Y2Co3Si5 (C2/c)

The starting structure is Materials Project mp-1188435.

VASP relaxed the atoms and the lattice in PBE, with PBE PAW potentials (Si, Co, Y_sv), a 520 eV cutoff, Gaussian smearing of 0.1 eV and 4×4×6 k-points along the computed cell's own vectors. The spins are collinear and spin–orbit coupling is left out, so no moment has an orbital part. An atom's moment is the part within a sphere round it, so the atoms' moments needn't add up to the cell's. In a test, a search of spin orders like the one below ended with antiparallel spins for three in four known antiferromagnets, and with parallel ones for seven in eight ferromagnets.

Computing times, on virtual CPUs of a shared Intel Xeon server
Method | k-points | Work | Runs | Total CPU time
PBE (VASP) | 4×4×6 | 1 cell of 20 atoms, relaxed | 4 | 4.3 h
A total includes any relaxation, mostly from another method's geometry, and further runs for band edges, spin states, other properties or references, whose cells and meshes can differ.

The PBE formation energy is against the pure elements, each relaxed by the same method, and has no fitted corrections. In a test on known compounds, such values lay typically 0.05 eV per atom from measured enthalpies, and over 0.18 in one case of ten. It doesn't show whether the crystal is stable against other compounds.

The crystal is monoclinic (C2/c). Its 20-atom cell in fractional coordinates:
a, b, c = 7.843, 7.843, 5.505 Å; α, β, γ = 109.22°, 109.22°, 93.38°
Si 0.2618 0.0631 0.6646
Si 0.9369 0.7382 0.8354
Si 0.7382 0.9369 0.3354
Si 0.0631 0.2618 0.1646
Si 0.7852 0.2148 0.75
Si 0.2148 0.7852 0.25
Si 0.4886 0.5114 0.75
Si 0.5114 0.4886 0.25
Si 0.2298 0.7702 0.75
Si 0.7702 0.2298 0.25
Co 0.5389 0.2629 0.8743
Co 0.7371 0.4611 0.6257
Co 0.4611 0.7371 0.1257
Co 0.2629 0.5389 0.3743
Co 0.9963 0.0037 0.75
Co 0.0037 0.9963 0.25
Y 0.5982 0.8696 0.7364
Y 0.1304 0.4018 0.7636
Y 0.4018 0.1304 0.2636
Y 0.8696 0.5982 0.2364

Spin moments in μB, in the same order of atoms:
PBE: 0.00 0.00 0.00 0.00 0.00 0.00 0.00 0.00 0.00 0.00 0.02 0.02 0.02 0.02 0.32 0.32 0.00 0.00 0.00 0.00

Net spin moment of the 20-atom cell: PBE gives 0.67 μB
Formation energy: PBE gives −0.778 eV/atom
Volume: PBE gives 14.83 Å³ per atom

In PBE the state given has parallel spins, and no gap or one of under 0.1 eV. Its spins started with sizes of 2.5 μB on Co. The crystal was first relaxed from a start with parallel spins, and two other patterns of signs were then tried at that geometry. The first state is the one given. The nearest other had no atom with a moment of 0.1 μB or more, with a net moment of 0.00 μB for this cell, and lay 4 meV per atom of Co above it. So small a difference leaves the true order open. The relaxation kept the symmetry of the atoms and their starting spins. Any distortions of under 0.02 Å were then averaged out.